Relaxed structures: InSb

In InSb, one In atom in 16 was replaced by Mg, Fe or Cd. All runs used one cell of 32 atoms, in which the atoms and the lattice relaxed.

Mg substituting for In in InSb (F-43m), 1 in 16, relaxed in r2SCAN (VASP):
{"group": "I-43m", "cell": {"a": 13.09}, "sites": [["In", "6b", 0, 0, 0.5], ["In", "24g", 0.0027, 0.2495, 0.2495], ["Mg", "2a", 0, 0, 0], ["Sb", "8c", 0.1234, 0.1234, 0.1234], ["Sb", "24g", 0.1245, 0.1245, 0.626]]}

Mg substituting for In in InSb (F-43m), 1 in 16, relaxed in PBEsol (Quantum ESPRESSO):
{"group": "I-43m", "cell": {"a": 13.01}, "sites": [["In", "6b", 0, 0, 0.5], ["In", "24g", 0.0025, 0.2496, 0.2496], ["Mg", "2a", 0, 0, 0], ["Sb", "8c", 0.1237, 0.1237, 0.1237], ["Sb", "24g", 0.1245, 0.1245, 0.6261]]}

Fe substituting for In in InSb (F-43m), 1 in 16, spin-polarized, relaxed in r2SCAN (VASP):
{"group": "I-43m", "cell": {"a": 13.043}, "sites": [["Fe", "2a", 0, 0, 0], ["In", "6b", 0, 0, 0.5], ["In", "24g", 0.0009, 0.2477, 0.2477], ["Sb", "8c", 0.117, 0.117, 0.117], ["Sb", "24g", 0.1252, 0.3742, 0.3742]]}

Fe substituting for In in InSb (F-43m), 1 in 16, spin-polarized, relaxed in PBEsol (Quantum ESPRESSO) (doubtful):
{"group": "I-43m", "cell": {"a": 12.934}, "sites": [["Fe", "2a", 0, 0, 0], ["In", "6b", 0, 0, 0.5], ["In", "24g", 0.0024, 0.2465, 0.2465], ["Sb", "8c", 0.1127, 0.1127, 0.1127], ["Sb", "24g", 0.1259, 0.374, 0.374]]}

Cd substituting for In in InSb (F-43m), 1 in 16, spin-polarized, relaxed in r2SCAN (VASP):
{"group": "I-43m", "cell": {"a": 13.091}, "sites": [["Cd", "2a", 0, 0, 0], ["In", "6b", 0, 0, 0.5], ["In", "24g", 0.0022, 0.2495, 0.2495], ["Sb", "8c", 0.1238, 0.1238, 0.1238], ["Sb", "24g", 0.1246, 0.1246, 0.6259]]}

Cd substituting for In in InSb (F-43m), 1 in 16, spin-polarized, relaxed in PBEsol (Quantum ESPRESSO):
{"group": "I-43m", "cell": {"a": 13.014}, "sites": [["Cd", "2a", 0, 0, 0], ["In", "6b", 0, 0, 0.5], ["In", "24g", 0.002, 0.2495, 0.2495], ["Sb", "8c", 0.1235, 0.1235, 0.1235], ["Sb", "24g", 0.1246, 0.1246, 0.6259]]}
